Crystal record: Zr2AuGa (Pmm2)

This crystal was derived from Zr2AuZn (Pmm2) by replacing Zn by Ga.

How was it computed?
We optimised the atoms and lattice with plane-wave r2SCAN in our DFT code, keeping the symmetry. For comparison we relaxed it with PBEsol (our DFT code).

Computing times, on virtual CPUs of a shared AMD EPYC server
Method | k-points | One run
r2SCAN (our DFT code) | 12×8×7 | 88 s on 1 CPU
PBEsol (our DFT code) | 12×8×7 | 60 s on 1 CPU
r2SCAN+rVV10 (VASP) | 12×8×7 | not given
HSE06 (our DFT code) | 10×7×6 | 2 min on 4 CPUs
HSE12s+SOC (our DFT code) | 10×7×6 | 5.2 min on 12 CPUs
One run is the wall time to compute the 4-atom cell from scratch, at fixed geometry with those k-points, plus any analysis of its bands, orbitals and charges, which differs between methods.

A machine-learned potential finds that this structure, once disturbed, distorts and gains at least 26 meV per atom. The plasma energy is the unscreened one, from the bands' slopes on the Fermi surface, which was sampled on a fine grid of its own, and not on the k-mesh. It is not the plasmon's energy, which is shifted by transitions between bands. Among metals that have been measured, Drude fits to optical data mostly come within 10% of such values for simple and noble metals. They are up to about 40% lower for transition metals and their compounds, and lower still for strongly correlated ones. The mean over directions is a root mean square. Spin-orbit coupling can matter with Au: in tests on metals with 5d elements, it lowered the plasma energy by 5% typically and 17% at most. The product ρλ of resistivity and mean free path follows from the Fermi surface alone, which was sampled on a fine grid of its own, and not on the k-mesh. It assumes one mean free path λ for all electrons, and gives neither ρ nor λ by itself. The smaller it is, the less resistivity a thin film's or wire's surfaces add. As a guide to real films it is rough: among metals that have been measured, fits to resistivity against thickness match it for some, and are larger for most, at times tenfold. The mean over directions is a harmonic one. Spin-orbit coupling can matter with Au: in tests on W and Pt, it raised ρλ by 10 to 25%.

Where are the atoms?
data_Zr2AuGa
_symmetry_space_group_name_H-M 'Pmm2'
_symmetry_Int_Tables_number 25
_cell_length_a 3.085
_cell_length_b 4.909
_cell_length_c 5.079
_cell_angle_alpha 90
_cell_angle_beta 90
_cell_angle_gamma 90
loop_
_atom_site_label
_atom_site_fract_x
_atom_site_fract_y
_atom_site_fract_z
Ga1 0.5 0.5 0.9049
Zr1 0 0 0.9954
Zr2 0 0.5 0.397
Au1 0.5 0 0.5231

What does the calculation predict?
Property | Method and value
Formation energy (eV/atom) | r2SCAN gives −0.539, PBEsol gives −0.541
Volume per atom (Å³) | r2SCAN gives 19.23, PBEsol gives 18.68
Drude plasma energy (mean over directions), in eV | r2SCAN gives 3.63, PBEsol gives 3.66
Resistivity times mean free path, ρλ (mean over directions), in 10⁻¹⁶ Ω m² | r2SCAN gives 16.5, PBEsol gives 15.3

It has no band gap in r2SCAN, and the states at the Fermi level are mainly Zr d. It has none in HSE06 or HSE12s+SOC either.

What is known of its stability?
At 0 K, PBEsol finds it unstable against strain.